Tetragonal Mn5Fe2Ni3 from first principles

The starting structure is that of NiMn (P4/mmm), with 2/5 of the Ni replaced by Fe in one ordered arrangement.

Structure relaxed by PBEsol in our DFT code. Also run on that structure: the hybrid HSE06 (our DFT code) and OFR2 (VASP). Relaxed separately: the machine-learned potential PET-OMat-S.

Computing times, on virtual CPUs of a shared Intel Xeon server
Method | k-points | One run
PBEsol (our DFT code) | 11×11×3 | 2.1 min on 2 CPUs
OFR2 (VASP) | 11×11×3 | not given
HSE06 (our DFT code) | 10×10×3 | 2 min on 16 CPUs
PET-OMat-S | n/a | under 1 s on 1 CPU
PBEsol+DMFT (w2dynamics) | 14×14×4 | not given
One run is the wall time to compute the 10-atom cell from scratch, at fixed geometry with those k-points, plus any analysis of its bands, orbitals and charges, which differs between methods. DMFT's k-points and times are for primitive cells, which can have fewer atoms, and one run covers its bands and all the iterations of its loop.

The formation energy's elemental references include antiferromagnetic fcc Mn. HSE06 tends to make a metal's bands too wide and its moments too large, so a GGA is often nearer to measurement. OFR2 is an orbital-free form of r2SCAN, made for metals, which takes the density's Laplacian in place of the kinetic energy density. The density of states is a broadened average over interpolated bands, and can be 20% or more from the value at the Fermi level itself. Bulk Mn5Fe2Ni3 was computed with parallel spins. At its relaxed geometry under PBEsol, one antiparallel start ends within 15 meV per magnetic atom, so the true order is left open.

Tetragonal, P4/mmm (No. 123), with a = 2.846 Å, c = 13.983 Å
Mn 2g (0, 0, 0.2049), 1a (0, 0, 0), 2g (0, 0, 0.3986)
Fe 2h (1/2, 1/2, 0.3018)
Ni 2h (1/2, 1/2, 0.1022), 1d (1/2, 1/2, 1/2)

At 0 K, PET-OMat-S finds no imaginary vibration in a supercell of 40 atoms. In PBEsol it is unstable against its elements.

Property | Method and value
Formation energy (eV/atom) | PBEsol gives 0.089, PET-OMat-S gives 0.023
Spin moment per atom (μB) | PBEsol gives 1.90, HSE06 gives 2.10, OFR2 gives 2.00
Volume per atom (Å³) | PBEsol gives 11.32, PET-OMat-S gives 11.98
Bulk modulus (GPa) | PET-OMat-S gives 122
Density of states at E_F (states/eV per atom) | PBEsol gives 0.97, HSE06 gives 0.20, OFR2 gives 0.71

It has no band gap in PBEsol, and the states at the Fermi level are mainly Mn d, Fe d and Ni d. It has none in HSE06 either. Dynamical mean-field theory (PBEsol+DMFT in w2dynamics; U = 6.6 eV and J = 0.82 eV on Fe d; U = 6 eV and J = 0.76 eV on Mn d; U = 8.5 eV and J = 0.93 eV on Ni d) describes the paramagnet at 600 K. Such results depend on U and J. The paramagnet is a bad metal, in which d electrons of Mn scatter too strongly to form quasiparticles, so it has no mass enhancement. It has unscreened d moments of up to 3.5 μB.